Orthorhombic Cu6PbGa from first principles

This crystal was modelled from Cu6SnSi (Pmm2; itself made from Cu6SnGe by substitution) by replacing Si by Ga, then replacing Sn by Pb.

We optimised the atoms and lattice with plane-wave PBEsol in VASP, keeping the symmetry. For comparison we relaxed it with the machine-learned potential SevenNet-l3i5.

Computing times, on virtual CPUs of a shared server
Method | k-points | One run
PBEsol (VASP) | 9×7×8 | not given
r2SCAN (GPAW) | 9×7×8 | 3.7 min on 8 CPUs
SevenNet-l3i5 | n/a | under 1 s on 1 CPU
One run is the wall time to compute the 8-atom cell from scratch, at fixed geometry with those k-points, plus any analysis of its bands, orbitals and charges, which differs between methods.

The density of states is a broadened average over interpolated bands, and can be 20% or more from the value at the Fermi level itself.

The crystal is orthorhombic (Pmm2). Its primitive cell in extended XYZ format, in Å:
8
Lattice="0 4.1889 0 5.624 0 0 0 0 -4.5918" pbc="T T T"
Ga 2.812 2.094 -3.003
Cu 4.046 2.094 -0.693
Cu 1.553 0 -3.811
Cu 4.071 0 -3.811
Cu 1.578 2.094 -0.693
Cu 2.812 0 -1.512
Cu 0 2.094 -3.336
Pb 0 0 -1.508

Property | Method and value
Formation energy (eV/atom) | PBEsol gives 0.057, SevenNet-l3i5 gives 0.058
Volume per atom (Å³) | PBEsol gives 13.52, SevenNet-l3i5 gives 14.35
Bulk modulus (GPa) | SevenNet-l3i5 gives 96
Density of states at E_F (states/eV per atom) | PBEsol gives 0.29

It has no band gap in PBEsol.

At 0 K, SevenNet-l3i5 finds it unstable, with imaginary vibration in a supercell of 64 atoms (down to 32i cm⁻¹). In PBEsol it is unstable against its elements.